Relaxed structures from a DFT study of Sc on In's site in InAs (F-43m)

They can include metastable forms and reference structures, such as a clean host or a free molecule. Learned potentials proposed many of the starting structures, and made any amorphous part.

A periodic cell (As27In26Sc), relaxed in r2SCAN+rVV10:
54
Lattice="9.1235 0 -9.1235 0 9.1235 -9.1235 9.1235 9.1235 0" pbc="T T T"
As 10.595 10.616 -16.779
As 13.67 13.67 -16.725
As 16.697 16.709 -16.695
In 9.117 6.078 -15.183
In 12.155 9.158 -15.214
As 10.647 7.613 -13.688
As 7.603 10.65 -13.683
As 13.684 10.656 -13.686
As 10.647 13.668 -13.704
As 16.724 13.675 -13.671
As 13.684 16.727 -13.684
In 9.123 3.041 -12.153
In 6.084 6.089 -12.16
In 12.171 6.096 -12.167
In 9.123 9.127 -12.164
In 15.214 9.155 -12.157
In 12.163 12.17 -12.159
In 9.141 15.195 -12.183
As 10.677 16.709 -10.669
As 10.648 4.57 -10.648
As 7.604 7.605 -10.642
As 13.69 7.611 -10.645
As 10.643 10.645 -10.643
As 16.761 10.633 -10.604
As 4.569 10.653 -10.642
As 7.611 13.695 -10.638
As 13.696 13.676 -10.643
In 6.09 3.041 -9.121
In 12.15 3.037 -9.121
In 3.063 6.08 -9.122
In 9.123 6.083 -9.122
In 15.188 6.074 -9.114
In 6.084 9.127 -9.121
In 12.165 9.126 -9.122
In 9.126 12.169 -9.12
Sc 9.11 18.146 -9.135
As 7.598 4.569 -7.599
As 4.561 7.613 -7.596
As 10.642 7.604 -7.604
As 7.605 10.645 -7.602
As 13.679 10.65 -7.603
As 10.64 13.696 -7.604
In 6.071 0.016 -6.07
In 9.125 3.035 -6.099
In 3.037 3.055 -6.082
In 6.082 6.096 -6.074
In 12.165 6.088 -6.084
In 9.125 9.125 -6.079
In 6.087 12.17 -6.084
As 4.562 4.565 -4.561
As 7.605 7.609 -4.553
As 10.643 10.648 -4.562
In 3.055 0.017 -3.046
In 6.091 3.057 -3.035

A periodic cell (As27In26Sc, charge +2), relaxed in r2SCAN+rVV10:
54
Lattice="9.1235 0 -9.1235 0 9.1235 -9.1235 9.1235 9.1235 0" pbc="T T T"
In 15.307 15.382 -18.147
As 9.816 9.802 -16.841
As 13.815 13.808 -16.642
As 16.962 16.976 -16.367
In 9.23 6.02 -15.02
As 13.522 10.622 -13.881
As 10.614 13.519 -13.913
As 13.686 16.706 -13.668
As 16.711 13.658 -13.638
As 10.683 7.609 -13.538
As 7.583 10.713 -13.525
In 15.122 9.221 -12.326
In 12.13 12.156 -12.249
In 6.085 6.085 -12.13
In 12.265 6.119 -12.072
In 9.124 9.145 -12.079
In 6.134 12.338 -12.041
As 10.777 16.659 -10.805
As 16.694 10.629 -10.709
As 13.665 13.629 -10.716
As 10.617 4.58 -10.627
As 7.598 7.595 -10.619
As 13.764 7.717 -10.596
As 4.623 10.639 -10.611
As 10.656 10.7 -10.627
As 7.731 13.857 -10.56
In 15.188 12.166 -9.174
In 12.216 15.178 -9.175
In 9.122 6.112 -9.083
In 6.135 9.122 -9.067
In 12.179 9.204 -9.095
In 9.183 12.222 -9.073
As 7.572 4.553 -7.65
As 4.567 7.58 -7.638
As 10.66 7.64 -7.623
As 7.651 10.67 -7.603
As 13.709 10.694 -7.576
As 10.691 13.75 -7.57
In 8.985 2.842 -6.25
In 2.855 9.012 -6.239
In 3.082 3.105 -6.062
In 6.096 6.095 -6.074
In 12.127 6.126 -6.085
In 9.151 9.139 -6.083
In 6.12 12.125 -6.069
In 6.006 0.139 -5.912
As 7.62 7.623 -4.574
As 10.675 10.678 -4.594
As 4.594 4.603 -4.512
In 9.24 6.015 -3.23
In 3.087 0.077 -3.095
In 9.152 12.133 -3.049
Sc 8.608 8.454 -0.603
In 3.342 3.352 -0.199

A periodic cell (As64In63Sc), relaxed in r2SCAN+rVV10:
128
Lattice="-12.1647 0 12.1647 0 12.1647 12.1647 -12.1647 12.1647 0" pbc="T T T"
In -6.078 6.08 0.005
In -6.082 3.043 3.042
In -9.125 6.088 3.04
In -3.042 6.085 3.042
In -6.084 9.127 3.041
As -4.562 4.564 4.563
As -7.603 7.606 4.562
As -10.646 10.647 4.558
As -13.686 13.686 4.559
In -6.082 0.004 6.083
In -9.123 3.043 6.084
In -3.042 3.043 6.081
In -12.161 6.079 6.087
In -6.082 6.087 6.083
In -0.003 6.077 6.076
In -15.206 9.125 6.085
In -9.125 9.128 6.079
In -12.165 12.167 6.081
In -6.082 12.163 6.083
In -9.126 15.205 6.083
As -7.601 4.564 7.602
As -10.644 7.606 7.603
As -4.56 7.606 7.604
As -13.685 10.647 7.602
As -7.603 10.645 7.603
As -16.726 13.686 7.603
As -10.645 13.686 7.605
As -13.687 16.727 7.603
In -6.082 3.043 9.123
In -15.204 6.083 9.126
In -9.123 6.085 9.122
In -3.038 6.088 9.125
In -18.244 9.124 9.123
In -12.165 9.126 9.124
In -6.08 9.127 9.125
In -15.206 12.166 9.124
In -9.123 12.166 9.123
In -12.165 15.208 9.124
In -6.084 15.206 9.125
In -9.122 18.243 9.123
As -10.643 4.563 10.643
As -13.684 7.604 10.645
As -7.603 7.605 10.644
As -16.727 10.646 10.644
As -10.644 10.646 10.644
As -4.559 10.646 10.646
As -19.769 13.686 10.643
As -13.685 13.686 10.644
As -7.605 13.686 10.645
As -16.725 16.728 10.642
As -10.644 16.727 10.645
As -13.683 19.773 10.645
In -12.165 6.082 12.165
In -6.087 6.078 12.161
In -15.206 9.126 12.164
In -9.124 9.126 12.165
In -18.247 12.167 12.165
In -12.165 12.166 12.165
In -6.082 12.167 12.165
In -21.292 15.204 12.17
In -15.205 15.208 12.165
In -9.124 15.208 12.166
In -12.164 18.25 12.165
In -15.216 21.28 12.175
Sc -12.168 24.302 12.163
As -13.687 4.562 13.686
As -16.726 7.606 13.686
As -10.645 7.605 13.684
As -19.769 10.646 13.684
As -13.685 10.646 13.685
As -7.603 10.646 13.685
As -22.824 13.67 13.669
As -16.724 13.687 13.685
As -10.643 13.686 13.685
As -4.561 13.686 13.686
As -19.769 16.725 13.684
As -13.684 16.727 13.685
As -7.603 16.727 13.688
As -16.735 19.759 13.689
As -10.645 19.773 13.685
As -13.689 22.804 13.688
In -9.126 6.082 15.203
In -12.164 9.126 15.206
In -6.085 9.124 15.206
In -21.289 12.177 15.204
In -15.205 12.166 15.207
In -9.123 12.166 15.206
In -24.324 15.203 15.201
In -18.247 15.205 15.204
In -12.163 15.208 15.206
In -15.208 18.243 15.207
In -12.176 21.281 15.216
In -15.213 24.322 15.212
As -13.685 7.605 16.727
As -16.725 10.645 16.726
As -10.644 10.646 16.727
As -19.765 13.686 16.729
As -13.683 13.686 16.725
As -7.603 13.687 16.727
As -22.809 16.724 16.724
As -16.729 16.723 16.728
As -10.642 16.727 16.727
As -19.769 19.765 16.725
As -13.69 19.759 16.735
As -16.732 22.806 16.731
In -9.123 9.124 18.244
In -12.164 12.166 18.249
In -15.205 15.205 18.246
In -18.247 18.247 18.247
In -15.203 9.128 18.25
As -13.682 10.646 19.771
As -16.728 13.687 19.766
As -10.642 13.686 19.77
As -19.766 16.724 19.764
As -13.686 16.726 19.768
As -22.804 19.757 19.758
As -16.725 19.765 19.768
As -19.763 22.806 19.762
In -15.205 12.175 21.289
In -12.171 15.205 21.29
In -24.316 21.279 21.278
In -21.281 24.322 21.283
As -13.673 13.674 22.822
As -16.727 16.727 22.809
As -19.759 19.76 22.805
As -22.806 22.805 22.807
In -15.206 15.206 24.324
In -21.278 21.281 24.32

A periodic cell (As27In26Sc), relaxed in HSE06:
54
Lattice="9.1235 0 -9.1235 0 9.1235 -9.1235 9.1235 9.1235 0" pbc="T T T"
As 10.595 10.616 -16.779
As 13.67 13.67 -16.725
As 16.697 16.709 -16.695
In 9.117 6.078 -15.183
In 12.155 9.158 -15.214
As 10.647 7.613 -13.688
As 7.603 10.65 -13.683
As 13.684 10.656 -13.686
As 10.647 13.668 -13.704
As 16.724 13.675 -13.671
As 13.684 16.727 -13.684
In 9.123 3.041 -12.153
In 6.084 6.089 -12.16
In 12.171 6.096 -12.167
In 9.123 9.127 -12.164
In 15.214 9.155 -12.157
In 12.163 12.17 -12.159
In 9.141 15.195 -12.183
As 10.677 16.709 -10.669
As 10.648 4.57 -10.648
As 7.604 7.605 -10.642
As 13.69 7.611 -10.645
As 10.643 10.645 -10.643
As 16.761 10.633 -10.604
As 4.569 10.653 -10.642
As 7.611 13.695 -10.638
As 13.696 13.676 -10.643
In 6.09 3.041 -9.121
In 12.15 3.037 -9.121
In 3.063 6.08 -9.122
In 9.123 6.083 -9.122
In 15.188 6.074 -9.114
In 6.084 9.127 -9.121
In 12.165 9.126 -9.122
In 9.126 12.169 -9.12
Sc 9.11 18.146 -9.135
As 7.598 4.569 -7.599
As 4.561 7.613 -7.596
As 10.642 7.604 -7.604
As 7.605 10.645 -7.602
As 13.679 10.65 -7.603
As 10.64 13.696 -7.604
In 6.071 0.016 -6.07
In 9.125 3.035 -6.099
In 3.037 3.055 -6.082
In 6.082 6.096 -6.074
In 12.165 6.088 -6.084
In 9.125 9.125 -6.079
In 6.087 12.17 -6.084
As 4.562 4.565 -4.561
As 7.605 7.609 -4.553
As 10.643 10.648 -4.562
In 3.055 0.017 -3.046
In 6.091 3.057 -3.035

A periodic cell (As27In26Sc, charge +2), relaxed in HSE06:
54
Lattice="9.1235 0 -9.1235 0 9.1235 -9.1235 9.1235 9.1235 0" pbc="T T T"
As 9.758 9.761 -16.754
As 13.868 13.859 -16.665
As 17.035 17.027 -16.345
As 13.519 10.635 -13.893
As 10.625 13.522 -13.909
As 13.684 16.708 -13.67
As 16.719 13.664 -13.65
As 10.667 7.602 -13.522
As 7.579 10.692 -13.513
In 15.117 9.219 -12.346
In 12.131 12.15 -12.239
In 6.087 6.081 -12.139
In 12.247 6.114 -12.073
In 9.114 9.133 -12.05
In 6.121 12.298 -12.054
As 10.752 16.639 -10.808
As 16.665 10.651 -10.744
As 13.665 13.639 -10.715
As 10.615 4.581 -10.626
As 7.584 7.587 -10.595
As 13.759 7.731 -10.614
As 4.603 10.637 -10.613
As 10.661 10.691 -10.621
As 7.731 13.826 -10.59
In 15.183 12.162 -9.18
In 12.202 15.173 -9.179
In 9.12 6.105 -9.068
In 15.34 6.273 -9.095
In 6.117 9.125 -9.055
In 12.178 9.195 -9.084
In 9.177 12.211 -9.075
As 7.574 4.534 -7.646
As 4.54 7.583 -7.637
As 10.658 7.638 -7.615
As 7.65 10.664 -7.603
As 13.716 10.688 -7.576
As 10.693 13.734 -7.575
In 8.958 2.849 -6.191
In 2.848 8.979 -6.191
In 3.092 3.099 -6.059
In 6.087 6.088 -6.093
In 12.136 6.123 -6.093
In 9.147 9.137 -6.077
In 6.126 12.13 -6.081
In 6.013 0.132 -5.914
In 0.124 6.01 -5.904
As 7.61 7.615 -4.585
As 10.677 10.677 -4.593
As 4.595 4.606 -4.51
In 9.224 6.007 -3.239
In 3.064 0.055 -3.091
In 9.15 12.131 -3.058
Sc 8.671 8.564 -0.582
In 3.427 3.439 -0.263

A periodic cell (As27In26Sc), relaxed in DD-RSH-CAM:
54
Lattice="9.1235 0 -9.1235 0 9.1235 -9.1235 9.1235 9.1235 0" pbc="T T T"
As 10.595 10.616 -16.779
As 13.67 13.67 -16.725
As 16.697 16.709 -16.695
In 9.117 6.078 -15.183
In 12.155 9.158 -15.214
As 10.647 7.613 -13.688
As 7.603 10.65 -13.683
As 13.684 10.656 -13.686
As 10.647 13.668 -13.704
As 16.724 13.675 -13.671
As 13.684 16.727 -13.684
In 9.123 3.041 -12.153
In 6.084 6.089 -12.16
In 12.171 6.096 -12.167
In 9.123 9.127 -12.164
In 15.214 9.155 -12.157
In 12.163 12.17 -12.159
In 9.141 15.195 -12.183
As 10.677 16.709 -10.669
As 10.648 4.57 -10.648
As 7.604 7.605 -10.642
As 13.69 7.611 -10.645
As 10.643 10.645 -10.643
As 16.761 10.633 -10.604
As 4.569 10.653 -10.642
As 7.611 13.695 -10.638
As 13.696 13.676 -10.643
In 6.09 3.041 -9.121
In 12.15 3.037 -9.121
In 3.063 6.08 -9.122
In 9.123 6.083 -9.122
In 15.188 6.074 -9.114
In 6.084 9.127 -9.121
In 12.165 9.126 -9.122
In 9.126 12.169 -9.12
Sc 9.11 18.146 -9.135
As 7.598 4.569 -7.599
As 4.561 7.613 -7.596
As 10.642 7.604 -7.604
As 7.605 10.645 -7.602
As 13.679 10.65 -7.603
As 10.64 13.696 -7.604
In 6.071 0.016 -6.07
In 9.125 3.035 -6.099
In 3.037 3.055 -6.082
In 6.082 6.096 -6.074
In 12.165 6.088 -6.084
In 9.125 9.125 -6.079
In 6.087 12.17 -6.084
As 4.562 4.565 -4.561
As 7.605 7.609 -4.553
As 10.643 10.648 -4.562
In 3.055 0.017 -3.046
In 6.091 3.057 -3.035

A periodic cell (As27In26Sc, charge +2), relaxed in DD-RSH-CAM:
54
Lattice="9.1235 0 -9.1235 0 9.1235 -9.1235 9.1235 9.1235 0" pbc="T T T"
As 9.766 9.765 -16.805
As 13.86 13.848 -16.651
As 17.034 17.029 -16.352
As 13.507 10.629 -13.902
As 10.62 13.51 -13.922
As 13.688 16.708 -13.673
As 16.719 13.665 -13.649
As 10.681 7.607 -13.52
As 7.581 10.708 -13.509
In 15.112 9.225 -12.349
In 12.129 12.15 -12.244
In 6.085 6.08 -12.138
In 12.254 6.111 -12.057
In 9.116 9.137 -12.057
In 6.122 12.315 -12.034
As 10.754 16.641 -10.812
As 16.671 10.638 -10.736
As 13.663 13.634 -10.716
As 10.606 4.575 -10.62
As 7.586 7.589 -10.602
As 13.769 7.735 -10.607
As 4.604 10.63 -10.606
As 10.661 10.694 -10.621
As 7.737 13.849 -10.575
In 15.187 12.159 -9.181
In 12.204 15.176 -9.18
In 9.116 6.107 -9.068
In 15.334 6.278 -9.068
In 6.122 9.12 -9.053
In 12.179 9.197 -9.085
In 9.178 12.216 -9.075
As 7.572 4.536 -7.645
As 4.543 7.582 -7.633
As 10.658 7.64 -7.616
As 7.652 10.666 -7.604
As 13.718 10.691 -7.576
As 10.694 13.742 -7.575
In 8.969 2.836 -6.219
In 2.838 8.991 -6.215
In 3.093 3.104 -6.062
In 6.089 6.089 -6.085
In 12.132 6.124 -6.09
In 9.147 9.136 -6.075
In 6.127 12.126 -6.075
In 6.017 0.138 -5.914
In 0.126 6.015 -5.9
As 7.612 7.617 -4.576
As 10.678 10.68 -4.597
As 4.594 4.606 -4.504
In 9.232 6 -3.245
In 3.067 0.059 -3.094
In 9.148 12.126 -3.055
Sc 8.649 8.526 -0.604
In 3.4 3.411 -0.233
